Relaxed structures: GeSi3O8

In GeSi3O8, every Ge atom was replaced by C or Sn. Each began in the structure of GeSi3O8, and the atoms and the lattice relaxed within its symmetry.

GeSi3O8 (Fmm2), unstable to distortion according to a learned potential, relaxed in PBE (GPAW):
{"group": "Fmm2", "cell": {"a": 5.39, "b": 12.906, "c": 13.164}, "sites": [["Ge", "4a", 0, 0, 0.8245], ["O", "8b", 0.25, 0.25, 0.0068], ["O", "8c", 0, 0.1032, 0.1015], ["O", "8c", 0, 0.115, 0.8955], ["O", "8d", 0.2432, 0, 0.2446], ["Si", "4a", 0, 0, 0.1728], ["Si", "8c", 0, 0.1791, 0.0029]]}

SnSi3O8 (Fmm2), held on the lattice of GeSi3O8, relaxed in PBE (GPAW):
{"group": "Fmm2", "cell": {"a": 5.39, "b": 12.906, "c": 13.164}, "sites": [["O", "8b", 0.25, 0.25, 0.0206], ["O", "8c", 0, 0.0992, 0.0943], ["O", "8c", 0, 0.1356, 0.8915], ["O", "8d", 0.2405, 0, 0.2374], ["Si", "4a", 0, 0, 0.1681], ["Si", "8c", 0, 0.1838, 0.0059], ["Sn", "4a", 0, 0, 0.8325]]}
